Relaxed structures: Zr4FeGa

One point defect at a time was put into Zr4FeGa: Zr vacancy; Ga interstitial; C interstitial. The perfect cell has 24 atoms. Its lattice was held, and the atoms relaxed.

A neutral Zr vacancy in Zr4FeGa (P4/mcc), 24-atom cell, relaxed in r2SCAN:
23
Lattice="6.483 0 5.6486 0 6.483 5.6486 -6.483 0 5.6486" pbc="T T T"
Zr 1.908 1.101 2.736
Zr -1.137 2.05 2.959
Zr -1.9 0.923 5.649
Zr 4.655 1.061 5.649
Zr 0.982 2.144 5.649
Zr -1.059 4.459 5.649
Ga -3.37 3.269 6.948
Ga 3.287 3.267 6.98
Fe -0.026 6.391 7.084
Zr -1.137 2.05 8.339
Zr 1.008 4.466 8.362
Zr -2.062 5.498 8.521
Zr 1.908 1.101 8.561
Fe 0.017 6.31 9.906
Ga -3.196 3.267 9.966
Ga 3.113 3.269 9.998
Zr -0.643 4.128 11.297
Zr -4.421 5.575 11.297
Zr 2.157 5.69 11.297
Fe 0.017 6.31 12.689
Zr -2.062 5.498 14.074
Zr 1.008 4.466 14.232
Fe -0.026 6.391 15.511

A neutral Zr vacancy in Zr4FeGa (P4/mcc), 24-atom cell, relaxed in PBEsol:
23
Lattice="6.4464 0 5.4684 0 6.4464 5.4684 -6.4464 0 5.4684" pbc="T T T"
Zr 1.931 1.082 2.633
Zr -1.062 2.073 2.861
Zr -1.948 0.918 5.468
Zr 4.489 0.995 5.468
Zr 0.971 2.156 5.468
Zr -1.019 4.402 5.468
Ga 3.274 3.247 6.785
Ga -3.329 3.277 6.759
Fe -0.035 6.429 6.839
Zr -1.062 2.073 8.075
Zr 0.98 4.421 8.062
Zr 1.931 1.082 8.304
Zr -2.067 5.491 8.274
Ga -3.172 3.247 9.621
Ga 3.117 3.277 9.646
Fe -0.003 6.254 9.605
Zr -0.592 3.925 10.937
Zr -4.358 5.568 10.937
Zr 2.105 5.673 10.937
Fe -0.003 6.254 12.268
Zr -2.067 5.491 13.6
Zr 0.98 4.421 13.811
Fe -0.035 6.429 15.035

A neutral Zr vacancy in Zr4FeGa (P4/mcc), 24-atom cell, relaxed in r2SCAN+rVV10:
23
Lattice="6.47 0 5.5957 0 6.47 5.5957 -6.47 0 5.5957" pbc="T T T"
Zr 1.911 1.101 2.711
Zr -1.121 2.057 2.93
Zr -1.897 0.924 5.596
Zr 4.591 1.04 5.596
Zr 0.981 2.158 5.596
Zr -1.054 4.438 5.596
Ga -3.369 3.267 6.887
Ga 3.285 3.269 6.918
Fe -0.032 6.405 7.007
Zr -1.121 2.057 8.261
Zr 1.003 4.455 8.268
Zr -2.06 5.49 8.449
Zr 1.911 1.101 8.48
Fe 0.01 6.278 9.815
Ga -3.185 3.269 9.87
Ga 3.101 3.267 9.9
Zr -0.593 4.031 11.191
Zr -4.4 5.586 11.191
Zr 2.138 5.687 11.191
Fe 0.01 6.278 12.568
Zr -2.06 5.49 13.934
Zr 1.003 4.455 14.115
Fe -0.032 6.405 15.376

A neutral Ga interstitial in Zr4FeGa (P4/mcc), 24-atom cell, relaxed in r2SCAN:
25
Lattice="6.483 0 5.6486 0 6.483 5.6486 -6.483 0 5.6486" pbc="T T T"
Fe -0.113 0.066 1.41
Zr 1.938 0.972 2.88
Zr -1.146 1.978 2.901
Fe -3.833 0.522 4.277
Zr 0.841 2.213 5.501
Zr 4.278 0.955 5.634
Zr -1.126 4.302 5.672
Zr -2.071 1.027 5.86
Ga 3.257 3.224 7.04
Ga -3.366 3.255 7.095
Zr 1.815 1.106 7.962
Zr -1.157 2.207 8.506
Zr 0.833 4.383 8.474
Zr 4.253 5.417 8.508
Zr -2.245 5.533 8.462
Ga 3.106 3.093 9.874
Ga -3.338 3.246 9.911
Fe -0.039 6.386 9.907
Zr 1.974 5.424 11.218
Zr 0.93 2.092 11.326
Zr -1.096 4.431 11.288
Zr -4.51 5.369 11.54
Fe -0.134 6.271 12.729
Zr 0.95 4.336 14.103
Ga -0.003 6.471 15.511

A neutral Ga interstitial in Zr4FeGa (P4/mcc), 24-atom cell, relaxed in PBEsol:
25
Lattice="6.4464 0 5.4684 0 6.4464 5.4684 -6.4464 0 5.4684" pbc="T T T"
Fe -0.128 0.04 1.375
Zr 1.956 0.953 2.794
Zr -1.125 1.979 2.8
Fe -3.839 0.58 4.178
Zr 0.824 2.224 5.313
Zr 4.233 0.935 5.428
Zr -1.114 4.28 5.488
Zr -2.057 0.992 5.691
Ga 3.246 3.202 6.813
Ga -3.334 3.242 6.872
Zr 1.811 1.087 7.652
Zr -1.122 2.207 8.245
Zr 0.834 4.336 8.199
Zr -2.253 5.523 8.218
Zr 4.204 5.397 8.251
Ga 3.09 3.077 9.565
Ga -3.316 3.238 9.586
Fe -0.06 6.341 9.598
Zr 2.003 5.401 10.841
Zr -1.05 4.358 10.937
Zr 0.893 2.098 10.994
Zr -4.473 5.331 11.174
Fe -0.146 6.268 12.31
Zr 0.919 4.286 13.633
Ga 0.003 6.43 15.006

A neutral Ga interstitial in Zr4FeGa (P4/mcc), 24-atom cell, relaxed in r2SCAN+rVV10:
25
Lattice="6.47 0 5.5957 0 6.47 5.5957 -6.47 0 5.5957" pbc="T T T"
Fe -0.116 0.065 1.393
Zr 1.942 0.966 2.851
Zr -1.141 1.975 2.868
Fe -3.827 0.534 4.245
Zr 0.836 2.215 5.449
Zr 4.257 0.95 5.571
Zr -1.121 4.289 5.617
Zr -2.066 1.019 5.812
Ga -3.356 3.248 7.029
Ga 3.252 3.216 6.975
Zr 1.813 1.102 7.878
Zr -1.145 2.21 8.43
Zr 0.831 4.367 8.394
Zr 4.235 5.41 8.433
Zr -2.245 5.525 8.385
Ga 3.102 3.087 9.783
Ga -3.331 3.242 9.816
Fe -0.042 6.371 9.817
Zr 1.981 5.415 11.11
Zr 0.92 2.099 11.222
Zr -1.086 4.41 11.185
Zr -4.495 5.355 11.433
Fe -0.139 6.264 12.613
Zr 0.944 4.32 13.969
Ga -0.002 6.458 15.366

A neutral C interstitial in Zr4FeGa (P4/mcc), 24-atom cell, relaxed in r2SCAN:
25
Lattice="6.483 0 5.6486 0 6.483 5.6486 -6.483 0 5.6486" pbc="T T T"
Zr 1.997 1.125 2.824
Zr -0.893 2.311 2.824
Zr -0.903 4.416 5.407
Zr -1.933 0.969 5.582
Zr 4.55 0.969 5.715
Zr 1.042 2.037 5.658
Ga -3.016 3.202 6.875
Fe 0.04 6.387 7.035
Ga 3.232 3.214 7.061
Zr 2.1 0.976 8.473
Zr -0.946 1.998 8.473
Zr -4.961 4.27 8.473
Zr 0.98 4.369 8.473
Zr -1.929 5.496 8.473
Zr 3.977 5.632 8.473
Ga 3.232 3.214 9.885
Fe 0.04 6.387 9.91
Ga -3.016 3.202 10.07
Zr 1.042 2.037 11.288
Zr -4.402 5.512 11.278
Zr 2.081 5.512 11.316
Zr -0.903 4.416 11.539
Fe 0.053 6.341 12.843
C -0.539 4.831 14.122
Fe 0.053 6.341 15.4

A neutral C interstitial in Zr4FeGa (P4/mcc), 24-atom cell, relaxed in PBEsol:
25
Lattice="6.4464 0 5.4684 0 6.4464 5.4684 -6.4464 0 5.4684" pbc="T T T"
Zr 2.007 1.106 2.734
Zr -0.883 2.298 2.734
Zr -0.876 4.357 5.235
Zr -1.945 0.948 5.395
Zr 4.501 0.948 5.541
Zr 1.036 2.051 5.481
Ga -2.982 3.172 6.692
Ga 3.21 3.209 6.846
Fe 0.015 6.364 6.809
Zr 2.141 0.951 8.203
Zr -0.864 2.004 8.203
Zr -4.96 4.217 8.203
Zr 0.962 4.348 8.203
Zr -1.957 5.476 8.203
Zr 3.942 5.621 8.203
Ga 3.21 3.209 9.559
Fe 0.015 6.364 9.596
Ga -2.982 3.172 9.713
Zr 1.036 2.051 10.924
Zr -4.354 5.503 10.913
Zr 2.092 5.503 10.961
Zr -0.876 4.357 11.17
Fe 0.022 6.304 12.436
C -0.558 4.789 13.671
Fe 0.022 6.304 14.906

A neutral C interstitial in Zr4FeGa (P4/mcc), 24-atom cell, relaxed in r2SCAN+rVV10:
25
Lattice="6.47 0 5.5957 0 6.47 5.5957 -6.47 0 5.5957" pbc="T T T"
Zr 2.004 1.12 2.798
Zr -0.891 2.3 2.798
Zr -0.897 4.399 5.36
Zr -1.938 0.964 5.53
Zr 1.041 2.042 5.606
Zr 4.532 0.964 5.662
Ga -3.007 3.193 6.822
Ga 3.226 3.212 6.998
Fe 0.035 6.377 6.969
Zr 2.115 0.969 8.394
Zr -0.921 2.004 8.394
Zr -4.962 4.253 8.394
Zr 0.972 4.356 8.394
Zr -1.938 5.487 8.394
Zr 3.963 5.629 8.394
Ga 3.226 3.212 9.789
Fe 0.035 6.377 9.818
Ga -3.007 3.193 9.966
Zr 1.041 2.042 11.181
Zr -4.385 5.507 11.171
Zr 2.085 5.507 11.212
Zr -0.897 4.399 11.427
Fe 0.045 6.329 12.723
C -0.548 4.817 13.989
Fe 0.045 6.329 15.255
